Relaxed structures: Ca3SiO

One point defect at a time was put into Ca3SiO: Si vacancy; Si interstitial. The perfect cell has 40 atoms. Its lattice was held, and the atoms relaxed.

Ca3SiO (Pm-3m), relaxed in r2SCAN:
{"group": "Pm-3m", "cell": {"a": 4.696}, "sites": [["Ca", "3c", 0, 0.5, 0.5], ["O", "1b", 0.5, 0.5, 0.5], ["Si", "1a", 0, 0, 0]]}

A neutral Si vacancy in Ca3SiO (Pm-3m), 40-atom cell, spin-polarized, relaxed in r2SCAN:
{"group": "Pm-3m", "cell": {"a": 9.392}, "sites": [["Ca", "12i", 0, 0.2554, 0.2554], ["Ca", "12j", 0.2512, 0.2512, 0.5], ["O", "8g", 0.2503, 0.2503, 0.2503], ["Si", "1b", 0.5, 0.5, 0.5], ["Si", "3c", 0, 0.5, 0.5], ["Si", "3d", 0, 0, 0.5]]}

A neutral Si interstitial in Ca3SiO (Pm-3m), 40-atom cell, relaxed in r2SCAN:
{"group": "P4/mmm", "cell": {"a": 9.392, "c": 9.392}, "sites": [["Ca", "4j", 0.2878, 0.2878, 0], ["Ca", "4k", 0.2223, 0.2223, 0.5], ["Ca", "8s", 0, 0.2464, 0.2194], ["Ca", "8t", 0.2353, 0.5, 0.2828], ["O", "8r", 0.2454, 0.2454, 0.2537], ["Si", "1a", 0, 0, 0], ["Si", "1b", 0, 0, 0.5], ["Si", "1d", 0.5, 0.5, 0.5], ["Si", "2e", 0, 0.5, 0.5], ["Si", "2f", 0, 0.5, 0], ["Si", "2h", 0.5, 0.5, 0.1269]]}

A neutral Si interstitial in Ca3SiO (Pm-3m), 40-atom cell, relaxed in PBEsol:
{"group": "P4/mmm", "cell": {"a": 9.314, "c": 9.314}, "sites": [["Ca", "4j", 0.2879, 0.2879, 0], ["Ca", "4k", 0.2225, 0.2225, 0.5], ["Ca", "8s", 0, 0.2466, 0.2195], ["Ca", "8t", 0.2352, 0.5, 0.2828], ["O", "8r", 0.2456, 0.2456, 0.2536], ["Si", "1a", 0, 0, 0], ["Si", "1b", 0, 0, 0.5], ["Si", "1d", 0.5, 0.5, 0.5], ["Si", "2e", 0, 0.5, 0.5], ["Si", "2f", 0, 0.5, 0], ["Si", "2h", 0.5, 0.5, 0.1278]]}
